Crystal record: NaMo3O9 (P6/mmm)

This crystal was derived from KW3O9 (P6mm) by replacing K by Na, then replacing W by Mo.

PBE: plane-wave DFT (VASP), gave the structure
PET-OMAD-S: machine-learned potential, relaxed for itself

Computing times, on virtual CPUs of a shared server
Method | k-points | One run
PBE (VASP) | 5×5×9 | 3.3 min on 2 CPUs
r2SCAN (VASP) | 5×5×9 | 3.6 min on 8 CPUs
PET-OMAD-S | n/a | under 1 s on 1 CPU
One run is the wall time to compute the 13-atom cell from scratch, at fixed geometry with those k-points, plus any analysis of its bands, orbitals and charges, which differs between methods.

A machine-learned potential finds that this structure, once disturbed, distorts and gains at least 51 meV per atom. The density of states is a broadened average over interpolated bands, and can be 20% or more from the value at the Fermi level itself.

The crystal is hexagonal, P6/mmm (No. 191), with a = 7.425 Å, c = 3.827 Å. Its sites are O 6m (0.2109, 0.4217, 1/2), 3f (0, 1/2, 0); Na 1b (0, 0, 1/2); Mo 3g (0, 1/2, 1/2).

At 0 K, local-orbital PBEsol in the program SIESTA finds it unstable, with imaginary vibration at the zone centre (down to 76i cm⁻¹).

Property | Method and value
Formation energy (eV/atom) | PBE gives −1.972
Volume per atom (Å³) | PBE gives 14.05, PET-OMAD-S gives 13.77
Bulk modulus (GPa) | PET-OMAD-S gives 165
Density of states within 0.4 eV of E_F (states/eV per atom) | PBE gives 0.15
Highest phonon at Γ (cm⁻¹) | PET-OMAD-S gives 838

It has no band gap in PBE, and the states at the Fermi level are mainly Mo d and O p.